Crystal record: YInGaN3 (I4mm)

YInGaN3 was derived from ScInGaN3 (I4mm; itself made from ScN by substitution) by replacing Sc by Y.

How was it computed?
The geometry is from PBE (Quantum ESPRESSO, 50 Ry cutoff) under symmetry constraints. Single-point runs followed with rSCAN (VASP). Values from the machine-learned potential SevenNet-l3i5 follow a separate relaxation.

Computing times, on virtual CPUs of a shared server
Method | k-points | One run
PBE (Quantum ESPRESSO) | 8×8×8 | 85 s on 2 CPUs
rSCAN (VASP) | 8×8×8 | not given
SevenNet-l3i5 | n/a | under 1 s on 1 CPU
One run is the wall time to compute the 6-atom cell from scratch, at fixed geometry with those k-points, plus any analysis of its bands, orbitals and charges, which differs between methods.

A machine-learned potential finds that this structure, once disturbed, distorts and gains at least 146 meV per atom.

What does the calculation predict?
Property | PBE | SevenNet-l3i5 | rSCAN
Band gap (eV) | 0.04 | n/a | 0.40
Formation energy (eV/atom) | −0.386 | −0.407 | n/a
Volume per atom (Å³) | 12.81 | 12.93 | n/a

What is known of its stability?
At 0 K, SevenNet-l3i5 finds it unstable, with imaginary vibration at the zone centre (down to 241i cm⁻¹).

Where are the atoms?
{"space_group": "I4mm (No. 107)", "abc_angstrom": [3.379, 3.379, 13.459], "angles": [90, 90, 90], "sites": [["N", "2a", 0, 0, 0.174], ["N", "2a", 0, 0, 0.8367], ["N", "2a", 0, 0, 0.4879], ["Y", "2a", 0, 0, 0.6709], ["Ga", "2a", 0, 0, 0.3349], ["In", "2a", 0, 0, 0.9956]]}

Y has 6 N at 2.23 to 2.46 Å; In has 6 N at 2.14 to 2.40 Å; Ga has 6 N at 2.06 to 2.39 Å.